Cubic YSc3P4 from first principles

YSc3P4 was derived from ScP (Fm-3m) by replacing 25% of the Sc by Y in an ordered pattern.

r2SCAN: meta-GGA DFT (VASP), gave the structure
PBEsol: plane-wave DFT (Quantum ESPRESSO), relaxed for itself

Computing times, on virtual CPUs of a shared Intel Xeon server
Method | k-points | One run
r2SCAN (VASP) | 7×7×7 | not given
PBEsol (Quantum ESPRESSO) | 7×7×7 | 3.8 min on 1 CPU
HSE06 (VASP) | 6×6×6 | not given
One run is the wall time to compute the 8-atom cell from scratch, at fixed geometry with those k-points, plus any analysis of its bands, orbitals and charges, which differs between methods. HSE06 (VASP) takes its exact exchange from every second k-point along each axis.

The formation energy's elemental references include orthorhombic P. The thermal expansion is from quasi-harmonic theory to first order, for the perfect crystal. Against 74 measured crystals, r2SCAN's mean coefficient was typically 10% off, and one time in ten 30% or more. PBEsol's was no worse, at 9% and 21%. The phonons were computed in supercells, with k-meshes of their own. The learned potential's expansion is only a rough guide: typically 10% off PBEsol's, and at times a third or more. The heat capacity is that of harmonic phonons and any free electrons at the static lattice, with the work of expansion. Against 65 measured crystals, the heat capacity in r2SCAN or PBEsol was typically 1.5% off, and one time in ten 5% or more.

The crystal is cubic (Pm-3m). Its primitive cell in extended XYZ format, in Å:
8
Lattice="0 0 5.4256 5.4256 0 0 0 5.4256 0" pbc="T T T"
P 2.713 2.713 2.713
P 0 0 2.713
P 2.713 0 0
P 0 2.713 0
Y 0 0 0
Sc 2.713 2.713 0
Sc 0 2.713 2.713
Sc 2.713 0 2.713

Method | Formation energy (eV/atom) | Volume per atom (Å³) | Mean linear thermal expansion coefficient at 300 K (10⁻⁶/K) | Heat capacity at constant pressure at 300 K (J/(K·mol of atoms))
r2SCAN | −1.705 | 19.96 | 9.70 | 22.6
PBEsol | −1.551 | 19.12 | 9.55 | 22.5

It has no band gap in r2SCAN. It has none in HSE06 either.

At 0 K, r2SCAN finds no imaginary vibration at the zone centre. Its r2SCAN energy of mixing from ScP and YP in the Fm-3m structure is +42 meV/atom.